Relaxed structures: WMoSe4

The Mo and W atoms of WMoSe4 were arranged in different patterns on the sites that they share. All patterns used one cell of 24 atoms with 8 of these sites, and the atoms and the lattice relaxed.

WMoSe4 (P-6m2), P-6m2 order with 0% unlike pairs, relaxed in HSE06+D3 (VASP):
{"group": "P-6m2", "cell": {"a": 3.268, "c": 13.129}, "sites": [["Mo", "1f", "2/3", "1/3", 0.5], ["Se", "2g", 0, 0, 0.1266], ["Se", "2h", "1/3", "2/3", 0.3743], ["W", "1c", "1/3", "2/3", 0]]}

WMoSe4 (P-6m2), P-6m2 order with 0% unlike pairs, relaxed in rev-vdW-DF2 (VASP):
{"group": "P-6m2", "cell": {"a": 3.306, "c": 13.031}, "sites": [["Mo", "1f", "2/3", "1/3", 0.5], ["Se", "2g", 0, 0, 0.1294], ["Se", "2h", "1/3", "2/3", 0.3714], ["W", "1c", "1/3", "2/3", 0]]}

WMoSe4 (P-6m2), P-6m2 order with 0% unlike pairs, relaxed in r2SCAN+D3(BJ) (VASP):
{"group": "P-6m2", "cell": {"a": 3.303, "c": 13.019}, "sites": [["Mo", "1b", 0, 0, 0.5], ["Se", "2h", "1/3", "2/3", 0.3728], ["Se", "2i", "2/3", "1/3", 0.1278], ["W", "1c", "1/3", "2/3", 0]]}

WMoSe4 (Pm), relaxed in HSE06+D3 (VASP):
{"group": "Pm", "cell": {"a": 6.537, "b": 13.133, "c": 6.537, "beta": 120.0}, "sites": [["Mo", "1a", 0.084, 0, 0.042], ["Mo", "1a", 0.084, 0, 0.5419], ["Mo", "1b", 0.4159, 0.5, 0.2087], ["Mo", "1b", 0.9158, 0.5, 0.7087], ["Se", "2c", 0.0828, 0.374, 0.5417], ["Se", "2c", 0.0831, 0.374, 0.0414], ["Se", "2c", 0.2494, 0.126, 0.8747], ["Se", "2c", 0.2494, 0.1261, 0.3747], ["Se", "2c", 0.5828, 0.374, 0.0417], ["Se", "2c", 0.5831, 0.3739, 0.5414], ["Se", "2c", 0.7501, 0.126, 0.375], ["Se", "2c", 0.7501, 0.1261, 0.875], ["W", "1a", 0.5821, 0, 0.541], ["W", "1a", 0.5821, 0, 0.041], ["W", "1b", 0.4168, 0.5, 0.7077], ["W", "1b", 0.9168, 0.5, 0.2077]]}

WMoSe4 (Pm), relaxed in rev-vdW-DF2 (VASP):
{"group": "Pm", "cell": {"a": 6.614, "b": 13.034, "c": 6.614, "beta": 120.0}, "sites": [["Mo", "1a", 0.042, 0, 0.084], ["Mo", "1a", 0.5421, 0, 0.0841], ["Mo", "1b", 0.2072, 0.5, 0.9158], ["Mo", "1b", 0.2072, 0.5, 0.4158], ["Se", "2c", 0.0415, 0.3711, 0.583], ["Se", "2c", 0.0416, 0.3711, 0.083], ["Se", "2c", 0.3748, 0.1289, 0.2496], ["Se", "2c", 0.375, 0.1288, 0.75], ["Se", "2c", 0.5412, 0.3712, 0.5828], ["Se", "2c", 0.5413, 0.3712, 0.0829], ["Se", "2c", 0.8748, 0.129, 0.2496], ["Se", "2c", 0.875, 0.1288, 0.75], ["W", "1a", 0.0411, 0, 0.5821], ["W", "1a", 0.5411, 0, 0.5821], ["W", "1b", 0.7091, 0.5, 0.9167], ["W", "1b", 0.7091, 0.5, 0.4168]]}

WMoSe4 (Pm), relaxed in r2SCAN+D3(BJ) (VASP):
{"group": "Pm", "cell": {"a": 6.609, "b": 13.023, "c": 6.609, "beta": 120.0}, "sites": [["Mo", "1a", 0.9158, 0, 0.4579], ["Mo", "1a", 0.9158, 0, 0.9579], ["Mo", "1b", 0.0843, 0.5, 0.793], ["Mo", "1b", 0.5842, 0.5, 0.7929], ["Se", "2c", 0.2503, 0.1273, 0.6252], ["Se", "2c", 0.2503, 0.1273, 0.1252], ["Se", "2c", 0.417, 0.3727, 0.4584], ["Se", "2c", 0.4171, 0.3725, 0.9587], ["Se", "2c", 0.7501, 0.1276, 0.125], ["Se", "2c", 0.7501, 0.1275, 0.625], ["Se", "2c", 0.917, 0.3727, 0.4584], ["Se", "2c", 0.9171, 0.3725, 0.9587], ["W", "1a", 0.4181, 0, 0.459], ["W", "1a", 0.4181, 0, 0.959], ["W", "1b", 0.0831, 0.5, 0.2907], ["W", "1b", 0.5831, 0.5, 0.2907]]}

WMoSe4 (P-6m2), P-6m2 order with 50% unlike pairs, relaxed in HSE06+D3 (VASP):
{"group": "P-6m2", "cell": {"a": 6.537, "c": 13.136}, "sites": [["Mo", "1b", 0, 0, 0.5], ["Mo", "3j", 0.3342, 0.1671, 0], ["Se", "2h", "1/3", "2/3", 0.3738], ["Se", "2i", "2/3", "1/3", 0.1258], ["Se", "6n", 0.1665, 0.333, 0.1258], ["Se", "6n", 0.333, 0.1665, 0.3737], ["W", "1c", "1/3", "2/3", 0], ["W", "3k", 0.5005, 0.0011, 0.5]]}

WMoSe4 (P-6m2), P-6m2 order with 50% unlike pairs, relaxed in rev-vdW-DF2 (VASP):
{"group": "P-6m2", "cell": {"a": 6.614, "c": 13.036}, "sites": [["Mo", "1b", 0, 0, 0.5], ["Mo", "3j", 0.3342, 0.1671, 0], ["Se", "2h", "1/3", "2/3", 0.3711], ["Se", "2i", "2/3", "1/3", 0.1288], ["Se", "6n", 0.1666, 0.3332, 0.1286], ["Se", "6n", 0.3332, 0.1666, 0.3709], ["W", "1c", "1/3", "2/3", 0], ["W", "3k", 0.5005, 0.0011, 0.5]]}

WMoSe4 (P-6m2), P-6m2 order with 50% unlike pairs, relaxed in r2SCAN+D3(BJ) (VASP):
{"group": "P-6m2", "cell": {"a": 6.609, "c": 13.026}, "sites": [["Mo", "1b", 0, 0, 0.5], ["Mo", "3j", 0.3344, 0.1672, 0], ["Se", "2h", "1/3", "2/3", 0.3727], ["Se", "2i", "2/3", "1/3", 0.1275], ["Se", "6n", 0.1667, 0.3335, 0.1272], ["Se", "6n", 0.3335, 0.1667, 0.3724], ["W", "1c", "1/3", "2/3", 0], ["W", "3k", 0.5006, 0.0012, 0.5]]}

WMoSe4 (Amm2), relaxed in HSE06+D3 (VASP):
{"group": "Amm2", "cell": {"a": 13.137, "b": 6.537, "c": 11.321}, "sites": [["Mo", "2a", 0, 0, 0.0835], ["Mo", "2b", 0.5, 0, 0.4163], ["Mo", "4d", 0, 0.2494, 0.3328], ["Se", "4c", 0.1258, 0, 0.2497], ["Se", "4c", 0.1259, 0, 0.7499], ["Se", "4c", 0.3737, 0, 0.5828], ["Se", "4c", 0.3738, 0, 0.083], ["Se", "8f", 0.1258, 0.2498, 0.9996], ["Se", "8f", 0.3737, 0.2497, 0.3331], ["W", "2a", 0, 0, 0.5831], ["W", "2b", 0.5, 0, 0.9158], ["W", "4e", 0.5, 0.2492, 0.6666]]}

WMoSe4 (Amm2), relaxed in rev-vdW-DF2 (VASP):
{"group": "Amm2", "cell": {"a": 13.037, "b": 6.614, "c": 11.456}, "sites": [["Mo", "2a", 0, 0, 0.541], ["Mo", "2b", 0.5, 0, 0.2082], ["Mo", "4d", 0, 0.2494, 0.2917], ["Se", "4c", 0.1287, 0, 0.8747], ["Se", "4c", 0.1287, 0, 0.3748], ["Se", "4c", 0.3709, 0, 0.0416], ["Se", "4c", 0.3711, 0, 0.5415], ["Se", "8f", 0.1286, 0.2499, 0.6249], ["Se", "8f", 0.3709, 0.2498, 0.2915], ["W", "2a", 0, 0, 0.0415], ["W", "2b", 0.5, 0, 0.7088], ["W", "4e", 0.5, 0.2492, 0.9579]]}

WMoSe4 (Amm2), relaxed in r2SCAN+D3(BJ) (VASP):
{"group": "Amm2", "cell": {"a": 13.026, "b": 6.609, "c": 11.447}, "sites": [["Mo", "2a", 0, 0, 0.541], ["Mo", "2b", 0.5, 0, 0.2082], ["Mo", "4d", 0, 0.2492, 0.2918], ["Se", "4c", 0.1272, 0, 0.8749], ["Se", "4c", 0.1274, 0, 0.3748], ["Se", "4c", 0.3724, 0, 0.0415], ["Se", "4c", 0.3727, 0, 0.5415], ["Se", "8f", 0.1272, 0.2499, 0.1248], ["Se", "8f", 0.3724, 0.2499, 0.7916], ["W", "2a", 0, 0, 0.0415], ["W", "2b", 0.5, 0, 0.7088], ["W", "4e", 0.5, 0.249, 0.9579]]}
